Computed properties of Ru2Pt3Ag (P4/mmm)

Ru2Pt3Ag was modelled from Fe2Ni3Cu (P4/mmm) by replacing Cu by Ag, then replacing Fe by Ru, then replacing Ni by Pt.

Method
We optimised the atoms and lattice with plane-wave r2SCAN in our DFT code, keeping the symmetry. For comparison we relaxed it with the hybrid HSE06 (our DFT code), PBEsol (our DFT code) and the machine-learned potential MACE-MPA-0.

Computing times, on virtual CPUs of a shared AMD EPYC server
Method | k-points | One run
r2SCAN (our DFT code) | 15×15×4 | 59 s on 1 CPU
r2SCAN (VASP) | 15×15×4 | not given
PBEsol (our DFT code) | 15×15×4 | 37 s on 1 CPU
MS2 (VASP) | 15×15×4 | not given
r2SCAN-L (VASP) | 15×15×4 | not given
HSE06 (our DFT code) | 12×12×3 | 29 s on 6 CPUs
MACE-MPA-0 | n/a | under 1 s on 1 CPU
One run is the wall time to compute the 6-atom cell from scratch, at fixed geometry with those k-points, plus any analysis of its bands, orbitals and charges, which differs between methods.

HSE06 tends to make a metal's bands too wide and its moments too large, so a GGA is often nearer to measurement. The density of states is a broadened average over interpolated bands, and can be 20% or more from the value at the Fermi level itself.

Structure
The crystal is tetragonal (P4/mmm). Its primitive cell in extended XYZ format, in Å:
6
Lattice="2.7342 0 0 0 2.7342 0 0 0 12.0167" pbc="T T T"
Ru 0 0 1.962
Ru 0 0 10.055
Pt 1.367 1.367 0
Pt 1.367 1.367 3.815
Pt 1.367 1.367 8.202
Ag 0 0 6.008

Stability
At 0 K, r2SCAN finds no imaginary vibration at the zone centre, though MACE-MPA-0 finds a vibration that is very soft or unstable. In r2SCAN it is unstable against its elements.

Properties
Property | Method and value
Formation energy (eV/atom) | r2SCAN gives 0.044, HSE06 gives 0.055, PBEsol gives 0.047, MACE-MPA-0 gives 0.049
Volume per atom (Å³) | r2SCAN gives 14.97, HSE06 gives 14.84, PBEsol gives 14.68, MACE-MPA-0 gives 15.25
Bulk modulus (GPa) | HSE06 gives 236, PBEsol gives 255, MACE-MPA-0 gives 215
Density of states at E_F (states/eV per atom) | r2SCAN gives 1.24, HSE06 gives 0.72, PBEsol gives 1.28
Shear modulus (GPa) | HSE06 gives 107, PBEsol gives 110, MACE-MPA-0 gives 94
Debye temperature from elasticity (K) | HSE06 gives 343, PBEsol gives 347, MACE-MPA-0 gives 323

It has no band gap in r2SCAN, and the states at the Fermi level are mainly Ru d and Pt d. It has none in HSE06 either.